Relaxed structures: Sc2Si2O7

The amount of Sb in Sc2Si2O7 was varied, by putting it in place of one Sc atom in cells of 44 and 22 atoms. In each cell the atoms and the lattice relaxed.

Sb substituting for Sc in Sc2Si2O7 (C2/m), 12.5% Sb, relaxed in HSE06:
{"group": "C2", "cell": {"a": 12.51, "b": 8.548, "c": 10.216, "beta": 110.22}, "sites": [["O", "4c", 0.0128, 0.2428, 0.8774], ["O", "4c", 0.0171, 0.7528, 0.3785], ["O", "4c", 0.0609, 0.9015, 0.1691], ["O", "4c", 0.0633, 0.5892, 0.1717], ["O", "4c", 0.0637, 0.0971, 0.6698], ["O", "4c", 0.0828, 0.4105, 0.7047], ["O", "4c", 0.1169, 0.2783, 0.3812], ["O", "4c", 0.1272, 0.7441, 0.8662], ["O", "4c", 0.1822, 0.0869, 0.0751], ["O", "4c", 0.184, 0.4008, 0.0795], ["O", "4c", 0.185, 0.9104, 0.5778], ["O", "4c", 0.2005, 0.6008, 0.5929], ["O", "4c", 0.2337, 0.7484, 0.3743], ["O", "4c", 0.2411, 0.2403, 0.8797], ["Sb", "2b", 0, 0.5604, 0.5], ["Sc", "2a", 0, 0.0544, 0], ["Sc", "2a", 0, 0.4344, 0], ["Sc", "2b", 0, 0.9484, 0.5], ["Sc", "4c", 0.2452, 0.9372, 0.244], ["Sc", "4c", 0.2479, 0.5583, 0.2488], ["Si", "4c", 0.0079, 0.7454, 0.2135], ["Si", "4c", 0.0145, 0.2546, 0.7198], ["Si", "4c", 0.24, 0.244, 0.0381], ["Si", "4c", 0.2471, 0.7576, 0.5388]]}

Sb substituting for Sc in Sc2Si2O7 (C2/m), 12.5% Sb, relaxed in PBEsol:
{"group": "C2", "cell": {"a": 12.507, "b": 8.518, "c": 10.235, "beta": 110.43}, "sites": [["O", "4c", 0.0132, 0.2435, 0.8783], ["O", "4c", 0.0185, 0.7542, 0.3797], ["O", "4c", 0.0613, 0.9031, 0.1689], ["O", "4c", 0.0639, 0.5876, 0.172], ["O", "4c", 0.0646, 0.0955, 0.6704], ["O", "4c", 0.0828, 0.4127, 0.7039], ["O", "4c", 0.1167, 0.2796, 0.3832], ["O", "4c", 0.1273, 0.7438, 0.8661], ["O", "4c", 0.1814, 0.0855, 0.0741], ["O", "4c", 0.1833, 0.4025, 0.0787], ["O", "4c", 0.1845, 0.9113, 0.5777], ["O", "4c", 0.2012, 0.5983, 0.5926], ["O", "4c", 0.2325, 0.7481, 0.3721], ["O", "4c", 0.24, 0.2408, 0.8778], ["Sb", "2b", 0, 0.556, 0.5], ["Sc", "2a", 0, 0.0541, 0], ["Sc", "2a", 0, 0.4357, 0], ["Sc", "2b", 0, 0.9477, 0.5], ["Sc", "4c", 0.2444, 0.9379, 0.2437], ["Sc", "4c", 0.2481, 0.5574, 0.2488], ["Si", "4c", 0.0088, 0.7455, 0.2145], ["Si", "4c", 0.0151, 0.2544, 0.7201], ["Si", "4c", 0.2393, 0.2442, 0.0369], ["Si", "4c", 0.2462, 0.7573, 0.5374]]}

Sb substituting for Sc in Sc2Si2O7 (C2/m), 12.5% Sb, relaxed in r2SCAN:
{"group": "C2", "cell": {"a": 12.517, "b": 8.528, "c": 10.23, "beta": 110.08}, "sites": [["O", "4c", 0.0122, 0.2426, 0.8773], ["O", "4c", 0.0169, 0.7523, 0.3787], ["O", "4c", 0.0607, 0.9016, 0.1699], ["O", "4c", 0.0635, 0.5886, 0.1725], ["O", "4c", 0.0637, 0.0975, 0.6702], ["O", "4c", 0.083, 0.4119, 0.7064], ["O", "4c", 0.1169, 0.2798, 0.3813], ["O", "4c", 0.1274, 0.7436, 0.8657], ["O", "4c", 0.182, 0.086, 0.0739], ["O", "4c", 0.1839, 0.4009, 0.0788], ["O", "4c", 0.1847, 0.911, 0.5769], ["O", "4c", 0.2009, 0.6007, 0.5929], ["O", "4c", 0.2341, 0.7483, 0.3744], ["O", "4c", 0.2417, 0.2402, 0.8797], ["Sb", "2b", 0, 0.5587, 0.5], ["Sc", "2a", 0, 0.0533, 0], ["Sc", "2a", 0, 0.4349, 0], ["Sc", "2b", 0, 0.9491, 0.5], ["Sc", "4c", 0.2449, 0.9377, 0.2438], ["Sc", "4c", 0.2479, 0.5576, 0.2489], ["Si", "4c", 0.0075, 0.745, 0.214], ["Si", "4c", 0.0141, 0.2553, 0.7201], ["Si", "4c", 0.2403, 0.2437, 0.0378], ["Si", "4c", 0.2473, 0.7579, 0.5385]]}

Sb substituting for Sc in Sc2Si2O7 (C2/m), 12.5% Sb, relaxed in r2SCAN+rVV10:
{"group": "C2", "cell": {"a": 12.484, "b": 8.491, "c": 10.221, "beta": 110.03}, "sites": [["O", "4c", 0.0118, 0.2425, 0.8775], ["O", "4c", 0.017, 0.7516, 0.3794], ["O", "4c", 0.0607, 0.9022, 0.1708], ["O", "4c", 0.0637, 0.5879, 0.1729], ["O", "4c", 0.0639, 0.0974, 0.6706], ["O", "4c", 0.0831, 0.4134, 0.7078], ["O", "4c", 0.1168, 0.2808, 0.3817], ["O", "4c", 0.1276, 0.7436, 0.8651], ["O", "4c", 0.1817, 0.0851, 0.0728], ["O", "4c", 0.1836, 0.4013, 0.0781], ["O", "4c", 0.1843, 0.9116, 0.5761], ["O", "4c", 0.2009, 0.6002, 0.5927], ["O", "4c", 0.234, 0.7481, 0.3739], ["O", "4c", 0.242, 0.2403, 0.8795], ["Sb", "2b", 0, 0.5569, 0.5], ["Sc", "2a", 0, 0.0525, 0], ["Sc", "2a", 0, 0.4355, 0], ["Sc", "2b", 0, 0.9494, 0.5], ["Sc", "4c", 0.2446, 0.9381, 0.2436], ["Sc", "4c", 0.248, 0.5568, 0.2489], ["Si", "4c", 0.0076, 0.7447, 0.2148], ["Si", "4c", 0.0142, 0.2558, 0.7206], ["Si", "4c", 0.2402, 0.2435, 0.0373], ["Si", "4c", 0.2472, 0.758, 0.5379]]}

Sb substituting for Sc in Sc2Si2O7 (C2/m), 25% Sb, relaxed in HSE06:
22
Lattice="6.6461 0 0.0913 -2.3297 -4.2736 -4.5987 -2.3297 4.2736 -4.5987" pbc="T T T"
O -0.892 -0.066 -7.94
Si -3.652 0.015 -7.3
O 1.428 0.176 -6.817
Si -0.143 -0.002 -6.479
O -2.874 -0.089 -5.876
O -0.661 1.342 -5.761
O -0.345 -1.332 -5.556
O 2.937 -2.947 -5.495
O 3.086 2.951 -5.497
Sc 0.993 -2.617 -4.553
Sc -2.33 -1.647 -4.599
Sc -2.33 1.59 -4.599
Sb 0.993 2.58 -4.553
O -0.95 -2.947 -3.611
O -1.099 2.951 -3.609
O 2.332 -1.332 -3.55
O 2.648 1.342 -3.345
O 4.861 -0.089 -3.231
Si 2.13 -0.002 -2.627
O 0.559 0.176 -2.289
Si 5.639 0.015 -1.806
O 2.879 -0.066 -1.166

Sb substituting for Sc in Sc2Si2O7 (C2/m), 25% Sb, relaxed in PBEsol:
22
Lattice="6.6395 0 0.0919 -2.3277 -4.2554 -4.6106 -2.3277 4.2554 -4.6106" pbc="T T T"
O -0.899 -0.048 -7.958
Si -3.634 0.014 -7.311
O 1.436 0.184 -6.811
Si -0.148 -0.002 -6.493
O -2.845 -0.089 -5.882
O -0.649 1.357 -5.761
O -0.354 -1.34 -5.567
O 2.926 -2.926 -5.506
O 3.084 2.917 -5.522
Sc 0.992 -2.606 -4.565
Sc -2.328 -1.652 -4.611
Sc -2.328 1.587 -4.611
Sb 0.992 2.536 -4.565
O -0.942 -2.926 -3.623
O 2.338 -1.34 -3.563
O -1.099 2.917 -3.607
O 2.633 1.357 -3.369
O 4.829 -0.089 -3.247
Si 2.132 -0.002 -2.636
O 0.548 0.184 -2.319
Si 5.618 0.014 -1.818
O 2.883 -0.048 -1.172

Sb substituting for Sc in Sc2Si2O7 (C2/m), 25% Sb, relaxed in r2SCAN:
22
Lattice="6.6614 0 0.0997 -2.3408 -4.2547 -4.6058 -2.3408 4.2547 -4.6058" pbc="T T T"
O -0.904 -0.075 -7.954
Si -3.669 0.014 -7.306
O 1.421 0.181 -6.832
Si -0.152 0 -6.497
O -2.895 -0.089 -5.879
O -0.679 1.351 -5.792
O -0.356 -1.323 -5.563
O 2.928 -2.93 -5.501
O 3.081 2.93 -5.503
Sc 0.99 -2.599 -4.556
Sc -2.341 -1.649 -4.606
Sc -2.341 1.587 -4.606
Sb 0.99 2.543 -4.556
O -0.948 -2.93 -3.61
O -1.101 2.93 -3.608
O 2.336 -1.323 -3.548
O 2.659 1.351 -3.32
O 4.875 -0.089 -3.232
Si 2.132 0 -2.615
O 0.558 0.181 -2.28
Si 5.648 0.014 -1.805
O 2.883 -0.075 -1.157

Sb substituting for Sc in Sc2Si2O7 (C2/m), 25% Sb, relaxed in r2SCAN+rVV10:
22
Lattice="6.6519 0 0.1089 -2.3439 -4.2252 -4.6027 -2.3439 4.2252 -4.6027" pbc="T T T"
O -0.916 -0.087 -7.953
Si -3.669 0.013 -7.297
O 1.408 0.187 -6.829
Si -0.165 0.003 -6.498
O -2.902 -0.088 -5.869
O -0.697 1.362 -5.81
O -0.368 -1.311 -5.554
O 2.907 -2.905 -5.493
O 3.06 2.899 -5.496
Sc -2.344 -1.649 -4.603
Sc -2.344 1.579 -4.603
Sc 0.982 -2.577 -4.548
Sb 0.982 2.501 -4.548
O -0.943 -2.905 -3.603
O -1.096 2.899 -3.601
O 2.332 -1.311 -3.543
O 2.661 1.362 -3.286
O 4.866 -0.088 -3.228
Si 2.13 0.003 -2.598
O 0.556 0.187 -2.267
Si 5.633 0.013 -1.8
O 2.88 -0.087 -1.144
